Relaxed structures: Ir3RhCo4

Films of Ir3RhCo4 with (11-20) faces were cut to different thicknesses. Each has the bulk's composition, and bare surfaces. The in-plane lattice was held at the bulk's, and all atoms relaxed.

Ir3RhCo4 (R3m), spin-polarized, relaxed in PBEsol:
{"group": "R3m", "cell": {"a": 2.633, "c": 49.784}, "sites": [["Co", "3a", 0, 0, 0.255], ["Co", "3a", 0, 0, 0.3702], ["Co", "3a", 0, 0, 0.6265], ["Co", "3a", 0, 0, 0.9985], ["Ir", "3a", 0, 0, 0.5014], ["Ir", "3a", 0, 0, 0.7451], ["Ir", "3a", 0, 0, 0.8798], ["Rh", "3a", 0, 0, 0.1234]]}

The (11-20) surface of Ir3RhCo4 (R3m), 4.0 Å film, spin-polarized, relaxed in r2SCAN (doubtful):
24
Lattice="16.8755 0.0095 0 -0.4188 4.5715 0 0 0 15.6334" pbc="T T F"
Rh 10.409 1.71 6.523
Ir 5.947 2.843 6.541
Ir 7.967 4.562 6.533
Ir 12.488 3.453 6.587
Co 14.862 0.525 6.707
Co 3.968 1.208 6.707
Co -0.149 2.263 6.738
Co 1.691 4.04 6.738
Ir 6.136 0.544 7.817
Ir 12.678 1.163 7.817
Co 1.943 1.785 7.817
Ir 8.183 2.275 7.817
Co 14.628 2.769 7.817
Co 3.8 3.511 7.817
Rh 10.199 4.02 7.817
Co -0.397 4.54 7.817
Co 14.862 0.525 8.926
Co 3.968 1.208 8.927
Co -0.149 2.263 8.896
Co 1.691 4.04 8.896
Ir 12.488 3.453 9.047
Rh 10.409 1.71 9.11
Ir 5.947 2.843 9.092
Ir 7.967 4.562 9.101

The (11-20) surface of Ir3RhCo4 (R3m), 4.0 Å film, spin-polarized, relaxed in PBEsol:
24
Lattice="16.6643 0 0 -0.4161 4.5421 0 0 0 15.6334" pbc="T T F"
Rh 10.299 1.7 6.534
Ir 5.848 2.833 6.566
Ir 12.341 3.429 6.583
Ir 7.868 4.523 6.553
Co 14.684 0.543 6.705
Co 3.903 1.163 6.702
Co -0.162 2.269 6.731
Co 1.673 3.98 6.73
Co 0.04 0.007 7.817
Ir 6.038 0.546 7.817
Ir 12.543 1.162 7.817
Co 1.892 1.706 7.817
Ir 8.082 2.25 7.817
Co 14.468 2.815 7.817
Co 3.709 3.43 7.817
Rh 10.095 3.98 7.817
Co 14.684 0.543 8.928
Co 3.903 1.163 8.931
Co -0.162 2.269 8.903
Co 1.673 3.98 8.904
Rh 10.299 1.7 9.099
Ir 5.848 2.833 9.067
Ir 12.341 3.429 9.051
Ir 7.868 4.523 9.081

The (11-20) surface of Ir3RhCo4 (R3m), 5.3 Å film, spin-polarized, relaxed in r2SCAN:
32
Lattice="16.8755 0.0095 0 -0.4188 4.5715 0 0 0 16.9501" pbc="T T F"
Rh 10.448 1.704 6.42
Ir 5.89 2.824 6.605
Ir 12.534 3.507 6.631
Ir 7.979 4.518 6.56
Co 14.883 0.586 6.771
Co 3.937 1.146 6.772
Co -0.178 2.32 6.853
Co 1.701 3.991 6.859
Ir 6.154 0.536 7.649
Ir 12.648 1.215 7.636
Ir 8.228 2.235 7.567
Rh 10.207 4.015 7.742
Co 0.052 0.051 7.788
Co 1.896 1.701 7.791
Co 14.637 2.873 7.805
Co 3.762 3.416 7.803
Co 14.846 0.587 9.145
Co 3.971 1.13 9.147
Rh 10.416 1.729 9.208
Co -0.157 2.337 9.162
Co 1.687 3.987 9.159
Ir 5.944 2.821 9.302
Ir 12.438 3.501 9.314
Ir 8.019 4.521 9.383
Co 0.032 0.034 10.097
Co 1.91 1.705 10.092
Co 14.674 2.872 10.179
Co 3.728 3.432 10.178
Ir 6.1 0.539 10.345
Ir 12.743 1.221 10.319
Ir 8.188 2.232 10.39
Rh 10.238 3.99 10.53

The (11-20) surface of Ir3RhCo4 (R3m), 5.3 Å film, spin-polarized, relaxed in PBEsol:
32
Lattice="16.6643 0 0 -0.4161 4.5421 0 0 0 16.9501" pbc="T T F"
Rh 10.325 1.711 6.455
Ir 5.799 2.798 6.611
Ir 12.381 3.481 6.637
Ir 7.87 4.489 6.574
Co 14.717 0.586 6.776
Co 3.866 1.12 6.775
Co -0.167 2.299 6.841
Co 1.673 3.949 6.842
Ir 12.516 1.205 7.644
Ir 8.115 2.223 7.61
Ir 6.055 0.528 7.66
Co 0.049 0.034 7.804
Co 1.871 1.672 7.8
Co 14.467 2.867 7.804
Co 3.7 3.382 7.81
Rh 10.085 3.994 7.759
Co 14.675 0.596 9.146
Co 3.908 1.111 9.14
Co -0.159 2.305 9.146
Rh 10.293 1.723 9.191
Co 1.663 3.943 9.15
Ir 5.847 2.799 9.29
Ir 12.308 3.476 9.307
Ir 7.907 4.494 9.34
Co 0.041 0.028 10.109
Co 1.881 1.678 10.108
Co 14.509 2.857 10.174
Co 3.658 3.391 10.176
Ir 6.007 0.527 10.339
Ir 12.589 1.21 10.313
Ir 8.078 2.218 10.376
Rh 10.117 3.982 10.495

The (11-20) surface of Ir3RhCo4 (R3m), 6.6 Å film, spin-polarized, relaxed in r2SCAN:
40
Lattice="16.8755 0.0095 0 -0.4188 4.5715 0 0 0 18.2668" pbc="T T F"
Rh 10.442 1.722 6.491
Ir 7.956 4.552 6.542
Ir 5.897 2.821 6.564
Ir 12.534 3.495 6.579
Co 14.918 0.584 6.782
Co 3.903 1.14 6.779
Co -0.147 2.292 6.857
Co 1.678 3.995 6.857
Ir 6.098 0.527 7.714
Ir 12.718 1.212 7.721
Ir 8.195 2.26 7.695
Rh 10.228 4.02 7.703
Co 14.655 2.897 7.832
Co 3.75 3.4 7.828
Co 0.053 0.022 7.905
Co 1.899 1.702 7.903
Co 14.86 0.654 9.133
Co 3.957 1.057 9.133
Rh 10.417 1.74 9.133
Co -0.171 2.329 9.133
Ir 5.928 2.801 9.133
Ir 12.48 3.504 9.133
Co 1.703 3.962 9.133
Ir 8.006 4.551 9.133
Co 0.053 0.022 10.362
Co 1.899 1.702 10.364
Co 14.655 2.897 10.435
Co 3.75 3.4 10.438
Ir 12.718 1.212 10.546
Ir 6.098 0.527 10.552
Ir 8.195 2.26 10.572
Rh 10.228 4.02 10.563
Co -0.147 2.292 11.41
Co 1.678 3.995 11.41
Co 14.918 0.584 11.484
Co 3.903 1.14 11.488
Ir 5.897 2.821 11.703
Ir 12.534 3.495 11.688
Ir 7.956 4.552 11.725
Rh 10.442 1.722 11.775

The (11-20) surface of Ir3RhCo4 (R3m), 6.6 Å film, spin-polarized, relaxed in PBEsol:
40
Lattice="16.6643 0 0 -0.4161 4.5421 0 0 0 18.2668" pbc="T T F"
Rh 10.315 1.706 6.503
Ir 7.857 4.521 6.542
Ir 5.8 2.808 6.571
Ir 12.392 3.453 6.584
Co 14.755 0.575 6.781
Co 3.828 1.136 6.779
Co -0.132 2.271 6.847
Co 1.64 3.977 6.847
Ir 6.003 0.526 7.716
Ir 12.574 1.186 7.72
Ir 8.079 2.244 7.713
Rh 10.11 3.986 7.735
Co 14.497 2.863 7.831
Co 3.677 3.383 7.827
Co 0.051 0.011 7.903
Co 1.873 1.696 7.902
Co 14.662 0.65 9.133
Co 3.919 1.049 9.133
Rh 10.303 1.72 9.133
Co -0.184 2.308 9.133
Ir 5.832 2.79 9.133
Ir 12.341 3.455 9.133
Co 1.694 3.935 9.133
Ir 7.888 4.521 9.133
Co 0.051 0.011 10.363
Co 1.873 1.696 10.365
Co 14.497 2.863 10.436
Co 3.677 3.383 10.44
Ir 12.574 1.186 10.547
Rh 10.11 3.986 10.532
Ir 6.003 0.526 10.551
Ir 8.079 2.244 10.554
Co -0.132 2.271 11.42
Co 1.64 3.977 11.42
Co 14.755 0.575 11.486
Co 3.828 1.136 11.488
Ir 5.8 2.808 11.696
Ir 12.392 3.453 11.682
Ir 7.857 4.521 11.725
Rh 10.315 1.706 11.763
